Relaxed structures: BaPbSn2O6

Biaxial strain was applied to BaPbSn2O6 in the (001) plane. Positive strain is tensile. The atoms and the rest of the lattice relaxed, so that the only stress is the imposed one.

BaPbSn2O6 (I-42m), relaxed in PBE (VASP):
{"group": "I-42m", "cell": {"a": 5.846, "c": 8.41}, "sites": [["Ba", "2a", 0, 0, 0], ["O", "4c", 0, 0.5, 0], ["O", "8i", 0.2102, 0.2102, 0.2592], ["Pb", "2b", 0, 0, 0.5], ["Sn", "4d", 0, 0.5, 0.25]]}

BaPbSn2O6 (I-42m), -3% biaxial strain in the (001) plane, relaxed in PBE (VASP):
{"group": "I-42m", "cell": {"a": 5.67, "c": 8.644}, "sites": [["Ba", "2a", 0, 0, 0], ["O", "4c", 0, 0.5, 0], ["O", "8i", 0.2004, 0.2004, 0.2594], ["Pb", "2b", 0, 0, 0.5], ["Sn", "4d", 0, 0.5, 0.25]]}

BaPbSn2O6 (I-42m), -1.5% biaxial strain in the (001) plane, relaxed in PBE (VASP):
{"group": "I-42m", "cell": {"a": 5.758, "c": 8.518}, "sites": [["Ba", "2a", 0, 0, 0], ["O", "4c", 0, 0.5, 0], ["O", "8i", 0.2058, 0.2058, 0.2592], ["Pb", "2b", 0, 0, 0.5], ["Sn", "4d", 0, 0.5, 0.25]]}

BaPbSn2O6 (I-42m), +1.5% biaxial strain in the (001) plane, relaxed in PBE (VASP):
{"group": "I-42m", "cell": {"a": 5.933, "c": 8.316}, "sites": [["Ba", "2a", 0, 0, 0], ["O", "4c", 0, 0.5, 0], ["O", "8i", 0.2136, 0.2136, 0.2592], ["Pb", "2b", 0, 0, 0.5], ["Sn", "4d", 0, 0.5, 0.25]]}

BaPbSn2O6 (I-42m), +3% biaxial strain in the (001) plane, relaxed in PBE (VASP):
{"group": "I-42m", "cell": {"a": 6.021, "c": 8.235}, "sites": [["Ba", "2a", 0, 0, 0], ["O", "4c", 0, 0.5, 0], ["O", "8i", 0.2159, 0.2159, 0.2593], ["Pb", "2b", 0, 0, 0.5], ["Sn", "4d", 0, 0.5, 0.25]]}

BaPbSn2O6 (I-42m), +3% biaxial strain in the (001) plane, other dimensions held, relaxed in PBE (VASP):
{"group": "I-42m", "cell": {"a": 6.021, "c": 8.41}, "sites": [["Ba", "2a", 0, 0, 0], ["O", "4c", 0, 0.5, 0], ["O", "8i", 0.213, 0.213, 0.2594], ["Pb", "2b", 0, 0, 0.5], ["Sn", "4d", 0, 0.5, 0.25]]}
